Relaxed structures: TiRh3

In TiRh3, one Ti atom in 8 was replaced by Cr, Ru or Pt. All runs used one cell of 32 atoms, in which the atoms and the lattice relaxed.

TiRh3 (Pm-3m), relaxed in PBEsol (GPAW):
{"group": "Pm-3m", "cell": {"a": 3.808}, "sites": [["Rh", "3c", 0, 0.5, 0.5], ["Ti", "1a", 0, 0, 0]]}

TiRh3 (Pm-3m), relaxed in BEEF-vdW (VASP):
{"group": "Pm-3m", "cell": {"a": 3.864}, "sites": [["Rh", "3c", 0, 0.5, 0.5], ["Ti", "1a", 0, 0, 0]]}

Cr substituting for Ti in TiRh3 (Pm-3m), 1 in 8, relaxed in r2SCAN (VASP):
{"group": "Pm-3m", "cell": {"a": 7.631}, "sites": [["Cr", "1a", 0, 0, 0], ["Rh", "12i", 0, 0.2463, 0.2463], ["Rh", "12j", 0.249, 0.249, 0.5], ["Ti", "1b", 0.5, 0.5, 0.5], ["Ti", "3c", 0, 0.5, 0.5], ["Ti", "3d", 0, 0, 0.5]]}

Cr substituting for Ti in TiRh3 (Pm-3m), 1 in 8, relaxed in PBEsol (GPAW):
{"group": "Pm-3m", "cell": {"a": 7.6}, "sites": [["Cr", "1a", 0, 0, 0], ["Rh", "12i", 0, 0.2465, 0.2465], ["Rh", "12j", 0.2491, 0.2491, 0.5], ["Ti", "1b", 0.5, 0.5, 0.5], ["Ti", "3c", 0, 0.5, 0.5], ["Ti", "3d", 0, 0, 0.5]]}

Cr substituting for Ti in TiRh3 (Pm-3m), 1 in 8, relaxed in BEEF-vdW (VASP):
{"group": "Pm-3m", "cell": {"a": 7.71}, "sites": [["Cr", "1a", 0, 0, 0], ["Rh", "12i", 0, 0.2466, 0.2466], ["Rh", "12j", 0.2491, 0.2491, 0.5], ["Ti", "1b", 0.5, 0.5, 0.5], ["Ti", "3c", 0, 0.5, 0.5], ["Ti", "3d", 0, 0, 0.5]]}

Ru substituting for Ti in TiRh3 (Pm-3m), 1 in 8, relaxed in r2SCAN (VASP):
{"group": "Pm-3m", "cell": {"a": 7.645}, "sites": [["Rh", "12i", 0, 0.2476, 0.2476], ["Rh", "12j", 0.2497, 0.2497, 0.5], ["Ru", "1a", 0, 0, 0], ["Ti", "1b", 0.5, 0.5, 0.5], ["Ti", "3c", 0, 0.5, 0.5], ["Ti", "3d", 0, 0, 0.5]]}

Ru substituting for Ti in TiRh3 (Pm-3m), 1 in 8, relaxed in PBEsol (GPAW):
{"group": "Pm-3m", "cell": {"a": 7.612}, "sites": [["Rh", "12i", 0, 0.2476, 0.2476], ["Rh", "12j", 0.2497, 0.2497, 0.5], ["Ru", "1a", 0, 0, 0], ["Ti", "1b", 0.5, 0.5, 0.5], ["Ti", "3c", 0, 0.5, 0.5], ["Ti", "3d", 0, 0, 0.5]]}

Ru substituting for Ti in TiRh3 (Pm-3m), 1 in 8, relaxed in BEEF-vdW (VASP):
{"group": "Pm-3m", "cell": {"a": 7.724}, "sites": [["Rh", "12i", 0, 0.248, 0.248], ["Rh", "12j", 0.2497, 0.2497, 0.5], ["Ru", "1a", 0, 0, 0], ["Ti", "1b", 0.5, 0.5, 0.5], ["Ti", "3c", 0, 0.5, 0.5], ["Ti", "3d", 0, 0, 0.5]]}

Pt substituting for Ti in TiRh3 (Pm-3m), 1 in 8, relaxed in r2SCAN (VASP):
{"group": "Pm-3m", "cell": {"a": 7.656}, "sites": [["Pt", "1a", 0, 0, 0], ["Rh", "12i", 0, 0.2495, 0.2495], ["Rh", "12j", 0.2507, 0.2507, 0.5], ["Ti", "1b", 0.5, 0.5, 0.5], ["Ti", "3c", 0, 0.5, 0.5], ["Ti", "3d", 0, 0, 0.5]]}

Pt substituting for Ti in TiRh3 (Pm-3m), 1 in 8, relaxed in PBEsol (GPAW):
{"group": "Pm-3m", "cell": {"a": 7.624}, "sites": [["Pt", "1a", 0, 0, 0], ["Rh", "12i", 0, 0.2495, 0.2495], ["Rh", "12j", 0.2506, 0.2506, 0.5], ["Ti", "1b", 0.5, 0.5, 0.5], ["Ti", "3c", 0, 0.5, 0.5], ["Ti", "3d", 0, 0, 0.5]]}

Pt substituting for Ti in TiRh3 (Pm-3m), 1 in 8, relaxed in BEEF-vdW (VASP):
{"group": "Pm-3m", "cell": {"a": 7.737}, "sites": [["Pt", "1a", 0, 0, 0], ["Rh", "12i", 0, 0.2501, 0.2501], ["Rh", "12j", 0.2507, 0.2507, 0.5], ["Ti", "1b", 0.5, 0.5, 0.5], ["Ti", "3c", 0, 0.5, 0.5], ["Ti", "3d", 0, 0, 0.5]]}
